Relaxed structures: CsPbBr3

The crystal structure of CsPbBr3 was changed from I4/mcm to Amm2 or Pm-3m. The composition was held, and the atoms and the lattice relaxed within each structure's symmetry.

CsPbBr3 (Amm2), unstable to distortion according to a learned potential, relaxed in LDA (VASP):
{"group": "Amm2", "cell": {"a": 5.91, "b": 11.22, "c": 11.219}, "sites": [["Br", "2a", 0, 0, 0.3126], ["Br", "2a", 0, 0, 0.6668], ["Br", "4d", 0, 0.177, 0.9928], ["Br", "4e", 0.5, 0.2484, 0.2428], ["Cs", "2b", 0.5, 0, 0.0014], ["Cs", "2b", 0.5, 0, 0.4906], ["Pb", "4d", 0, 0.249, 0.7427]]}
